Relaxed structures: In8Te3Se3S2

The amount of Si in In8Te3Se3S2 was varied, by putting it in place of one In atom (site 4 of 8) in cells of 48 and 16 atoms. In each cell the atoms and the lattice relaxed.

Si substituting for In (site 4 of 8) in In8Te3Se3S2 (P3m1), 4.17% Si, spin-polarized, relaxed in PBE+D3(BJ) (GPAW):
{"group": "P31m", "cell": {"a": 7.091, "c": 33.403}, "sites": [["In", "1a", 0, 0, 0.1497], ["In", "1a", 0, 0, 0.5895], ["In", "1a", 0, 0, 0.6732], ["In", "2b", "1/3", "2/3", 0.0722], ["In", "2b", "1/3", "2/3", 0.1557], ["In", "2b", "1/3", "2/3", 0.5896], ["In", "2b", "1/3", "2/3", 0.6733], ["In", "3c", 0, 0.3352, 0.4216], ["In", "3c", 0, 0.3357, 0.828], ["In", "3c", 0, 0.3357, 0.3388], ["In", "3c", 0, 0.3364, 0.9117], ["S", "1a", 0, 0, 0.7979], ["S", "2b", "1/3", "2/3", 0.7964], ["S", "3c", 0, 0.3334, 0.558], ["Se", "1a", 0, 0, 0.9476], ["Se", "2b", "1/3", "2/3", 0.9502], ["Se", "3c", 0, 0.2931, 0.0381], ["Se", "3c", 0, 0.3331, 0.7104], ["Si", "1a", 0, 0, 0.0708], ["Te", "1a", 0, 0, 0.2942], ["Te", "1a", 0, 0, 0.4661], ["Te", "2b", "1/3", "2/3", 0.2927], ["Te", "2b", "1/3", "2/3", 0.467], ["Te", "3c", 0, 0.3221, 0.1989]]}

Si substituting for In (site 4 of 8) in In8Te3Se3S2 (P3m1), 12.5% Si, spin-polarized, relaxed in PBE+D3(BJ) (GPAW):
16
Lattice="4.0919 0 0 -2.046 3.5437 0 0 0 33.0266" pbc="T T T"
Se 2.046 1.181 1.489
Si 0 2.362 2.279
In 0 2.362 4.878
Te 2.046 1.181 6.388
Te 0 2.362 9.577
In 2.046 1.181 11.098
In 2.046 1.181 13.862
Te 0 2.362 15.367
S 2.046 1.181 18.418
In 0 2.362 19.475
In 0 2.362 22.27
Se 2.046 1.181 23.51
S 0 2.362 26.407
In 2.046 1.181 27.449
In 2.046 1.181 30.246
Se 0 2.362 31.5
